Relaxed structures: TaWO4

The outermost plane of O on both faces of a (100) film of TaWO4 was replaced by S or Se. The film has 18 atoms in its cell. They relaxed, at the in-plane lattice that an earlier step gave it.

A (100) film of TaWO4, about 10 Å thick ({110} on the underlying tetragonal axes), relaxed in PBEsol (VASP):
18
Lattice="2.7602 0 0 0 7.0474 0 0 0 23.0589" pbc="T T F"
O 1.38 3.524 6.626
O 0 1.477 7.882
Ta 0 3.524 7.945
O 0 5.571 7.882
W 1.38 0 8.134
O 1.38 3.524 9.479
O 1.38 0 10.007
Ta 0 0 11.529
O 0 2.008 11.529
W 1.38 3.524 11.529
O 0 5.039 11.529
O 1.38 0 13.052
O 1.38 3.524 13.579
W 1.38 0 14.925
Ta 0 3.524 15.114
O 0 1.477 15.177
O 0 5.571 15.177
O 1.38 3.524 16.433

A (100) film of TaWO4, about 10 Å thick ({110} on the underlying tetragonal axes), with S for the outermost O, relaxed in PBEsol (VASP):
18
Lattice="2.7602 0 0 0 7.0474 0 0 0 22.8071" pbc="T T F"
S 1.38 3.524 5.79
O 0 1.47 7.744
O 0 5.578 7.744
Ta 0 3.524 7.805
W 1.38 0 8.015
O 1.38 3.524 9.357
O 1.38 0 9.885
Ta 0 0 11.404
O 0 2.008 11.404
W 1.38 3.524 11.404
O 0 5.039 11.404
O 1.38 0 12.922
O 1.38 3.524 13.45
W 1.38 0 14.792
Ta 0 3.524 15.002
O 0 1.47 15.063
O 0 5.578 15.063
S 1.38 3.524 17.017

A (100) film of TaWO4, about 10 Å thick ({110} on the underlying tetragonal axes), with Se for the outermost O, relaxed in PBEsol (VASP):
18
Lattice="2.7602 0 0 0 7.0474 0 0 0 22.8071" pbc="T T F"
Se 1.38 3.524 5.618
O 0 1.481 7.749
O 0 5.566 7.749
Ta 0 3.524 7.828
W 1.38 0 8.007
O 1.38 3.524 9.362
O 1.38 0 9.883
Ta 0 0 11.404
O 0 2.006 11.404
W 1.38 3.524 11.404
O 0 5.041 11.404
O 1.38 0 12.925
O 1.38 3.524 13.445
W 1.38 0 14.8
Ta 0 3.524 14.979
O 0 1.481 15.058
O 0 5.566 15.058
Se 1.38 3.524 17.189
